Relaxed structures: Ga4P3As

In Ga4P3As, one Ga atom in 16 (next to 2 As and 2 P) was replaced by Zn or Ge. All runs used one cell of 32 atoms, in which the atoms and the lattice relaxed.

Ga4P3As (Amm2), relaxed in r2SCAN+D3(BJ)-ATM:
{"group": "Amm2", "cell": {"a": 3.88, "b": 7.757, "c": 10.965}, "sites": [["As", "2a", 0, 0, 0.1252], ["Ga", "2b", 0.5, 0, 0.5004], ["Ga", "2b", 0.5, 0, 0.9954], ["Ga", "4d", 0, 0.2452, 0.7521], ["P", "2a", 0, 0, 0.6249], ["P", "4e", 0.5, 0.2498, 0.3749]]}

Zn substituting for Ga (next to 2 As and 2 P) in Ga4P3As (Amm2), 1 in 16, relaxed in r2SCAN:
{"group": "Cmm2", "cell": {"a": 7.724, "b": 15.592, "c": 11.053}, "sites": [["As", "4c", 0.25, 0.25, 0.375], ["As", "4d", 0.2469, 0.5, 0.8735], ["Ga", "2a", 0, 0, 0.0062], ["Ga", "2a", 0, 0, 0.4987], ["Ga", "2b", 0, 0.5, 0.4995], ["Ga", "4e", 0, 0.2502, 0.0008], ["Ga", "4e", 0, 0.2505, 0.505], ["Ga", "8f", 0.2479, 0.3769, 0.2475], ["Ga", "8f", 0.2491, 0.1272, 0.7483], ["P", "4c", 0.25, 0.25, 0.8747], ["P", "4d", 0.2496, 0.5, 0.3738], ["P", "4e", 0, 0.1249, 0.1248], ["P", "4e", 0, 0.1251, 0.6235], ["P", "4e", 0, 0.3741, 0.1242], ["P", "4e", 0, 0.3753, 0.6248], ["Zn", "2b", 0, 0.5, 0.0122]]}

Zn substituting for Ga (next to 2 As and 2 P) in Ga4P3As (Amm2), 1 in 16, relaxed in PBEsol:
{"group": "Cmm2", "cell": {"a": 7.703, "b": 15.557, "c": 11.027}, "sites": [["As", "4c", 0.25, 0.25, 0.3748], ["As", "4d", 0.2457, 0.5, 0.874], ["Ga", "2a", 0, 0, 0.006], ["Ga", "2a", 0, 0, 0.4987], ["Ga", "2b", 0, 0.5, 0.4995], ["Ga", "4e", 0, 0.2502, 0.0007], ["Ga", "4e", 0, 0.2505, 0.5054], ["Ga", "8f", 0.2479, 0.377, 0.2474], ["Ga", "8f", 0.2491, 0.1272, 0.7484], ["P", "4c", 0.25, 0.25, 0.8746], ["P", "4d", 0.2496, 0.5, 0.3737], ["P", "4e", 0, 0.125, 0.1246], ["P", "4e", 0, 0.125, 0.6236], ["P", "4e", 0, 0.3743, 0.1237], ["P", "4e", 0, 0.3753, 0.6249], ["Zn", "2b", 0, 0.5, 0.0126]]}

Ge substituting for Ga (next to 2 As and 2 P) in Ga4P3As (Amm2), 1 in 16, relaxed in r2SCAN:
{"group": "Cmm2", "cell": {"a": 7.87, "b": 15.577, "c": 10.935}, "sites": [["As", "4c", 0.25, 0.25, 0.374], ["As", "4d", 0.2412, 0, 0.8745], ["Ga", "2a", 0, 0, 0.0087], ["Ga", "2a", 0, 0, 0.5002], ["Ga", "2b", 0, 0.5, 0.5], ["Ga", "4e", 0, 0.2499, 0.9989], ["Ga", "4e", 0, 0.2501, 0.5033], ["Ga", "8f", 0.249, 0.1217, 0.2478], ["Ga", "8f", 0.2496, 0.1284, 0.7467], ["Ge", "2b", 0, 0.5, 0.9995], ["P", "4c", 0.25, 0.25, 0.876], ["P", "4d", 0.2499, 0, 0.3765], ["P", "4e", 0, 0.1253, 0.6254], ["P", "4e", 0, 0.1256, 0.1262], ["P", "4e", 0, 0.375, 0.6259], ["P", "4e", 0, 0.3754, 0.126]]}

Ge substituting for Ga (next to 2 As and 2 P) in Ga4P3As (Amm2), 1 in 16, relaxed in PBEsol:
{"group": "Cmm2", "cell": {"a": 7.859, "b": 15.54, "c": 10.914}, "sites": [["As", "4c", 0.25, 0.25, 0.3738], ["As", "4d", 0.2415, 0, 0.8742], ["Ga", "2a", 0, 0, 0.0093], ["Ga", "2a", 0, 0, 0.5003], ["Ga", "2b", 0, 0.5, 0.5], ["Ga", "4e", 0, 0.2499, 0.5033], ["Ga", "4e", 0, 0.25, 0.9987], ["Ga", "8f", 0.2491, 0.1214, 0.2478], ["Ga", "8f", 0.2499, 0.1287, 0.7464], ["Ge", "2b", 0, 0.5, 0.9995], ["P", "4c", 0.25, 0.25, 0.8762], ["P", "4d", 0.2498, 0, 0.3769], ["P", "4e", 0, 0.1252, 0.6257], ["P", "4e", 0, 0.1259, 0.1265], ["P", "4e", 0, 0.3749, 0.6256], ["P", "4e", 0, 0.3754, 0.1261]]}

Ge substituting for Ga (next to 2 As and 2 P) in Ga4P3As (Amm2), 1 in 16, relaxed in r2SCAN+D3(BJ)-ATM:
{"group": "Cmm2", "cell": {"a": 7.846, "b": 15.52, "c": 10.882}, "sites": [["As", "4c", 0.25, 0.25, 0.3739], ["As", "4d", 0.2411, 0, 0.8746], ["Ga", "2a", 0, 0, 0.009], ["Ga", "2a", 0, 0, 0.5002], ["Ga", "2b", 0, 0.5, 0.4999], ["Ga", "4e", 0, 0.2499, 0.9988], ["Ga", "4e", 0, 0.25, 0.5033], ["Ga", "8f", 0.2491, 0.1216, 0.2477], ["Ga", "8f", 0.2497, 0.1284, 0.7468], ["Ge", "2b", 0, 0.5, 0.9992], ["P", "4c", 0.25, 0.25, 0.8761], ["P", "4d", 0.2498, 0, 0.3766], ["P", "4e", 0, 0.1252, 0.6256], ["P", "4e", 0, 0.1257, 0.1263], ["P", "4e", 0, 0.375, 0.6259], ["P", "4e", 0, 0.3754, 0.1258]]}
